Trigonal Au6GeBi2 from first principles

The starting structure is a calculated one from the Alexandria database (agm003505976).

We optimised the atoms and lattice with plane-wave PBEsol in our DFT code, keeping the symmetry. We then ran the hybrid HSE06 (our DFT code) and the hybrid HSE12 (our DFT code) on the result. For comparison we relaxed it with the machine-learned potential PET-OMat-S.

Computing times, on virtual CPUs of a shared AMD EPYC server
Method | k-points | One run
PBEsol (our DFT code) | 6×6×5 | 28 s on 1 CPU
r2SCAN (VASP) | 6×6×5 | not given
MVS (VASP) | 6×6×5 | not given
HSE12 (our DFT code) | 6×6×5 | 98 s on 6 CPUs
HSE06 (our DFT code) | 6×6×5 | 88 s on 6 CPUs
PET-OMat-S | n/a | under 1 s on 1 CPU
One run is the wall time to compute the 9-atom cell from scratch, at fixed geometry with those k-points, plus any analysis of its bands, orbitals and charges, which differs between methods.

PBEsol: This metal's shear constants change too much with the k-mesh or smearing to give. HSE06 tends to make a metal's bands too wide and its moments too large, so a GGA is often nearer to measurement. HSE12 tends to make a metal's bands too wide and its moments too large, so a GGA is often nearer to measurement. HSE12 is a refit of the screened hybrid HSE06, with more exact exchange. The density of states is a broadened average over interpolated bands, and can be 20% or more from the value at the Fermi level itself.

The crystal is trigonal (P-3m1). Its primitive cell in extended XYZ format, in Å:
9
Lattice="6.0015 0 0 -3.0008 5.1975 0 0 0 5.8155" pbc="T T T"
Ge 0 0 0
Au 1.595 0.921 1.834
Au 1.406 4.277 3.982
Au 4.406 0.921 1.834
Au -1.406 4.277 3.982
Au 3.001 3.356 1.834
Au 0 1.842 3.982
Bi 3.001 1.732 4.839
Bi 0 3.465 0.977

At 0 K, PBEsol finds a vibration that is very soft or unstable. In PBEsol it is unstable against its elements.

Property | Method and value
Formation energy (eV/atom) | PBEsol gives 0.021, PET-OMat-S gives 0.007
Volume per atom (Å³) | PBEsol gives 20.16, PET-OMat-S gives 21.22
Bulk modulus (GPa) | PBEsol gives 119, PET-OMat-S gives 97
Density of states at E_F (states/eV per atom) | PBEsol gives 0.33, HSE06 gives 0.25, HSE12 gives 0.23
Highest phonon at Γ (cm⁻¹) | PBEsol gives 196, PET-OMat-S gives 174

It has no band gap in PBEsol. It has none in HSE12 or HSE06 either.